Relaxed structures: PtCdPb

In PtCdPb, every Cd atom was replaced by Al, In or Hg. Each began in the structure of PtCdPb, and the atoms and the lattice relaxed within its symmetry.

PtInPb (Imma), held on the lattice of PtCdPb, relaxed in LDA (VASP):
{"group": "Imma", "cell": {"a": 5.615, "b": 6.224, "c": 7.11}, "sites": [["In", "4a", 0, 0, 0], ["Pb", "4e", 0, 0.25, 0.605], ["Pt", "4c", 0.25, 0.25, 0.25]]}
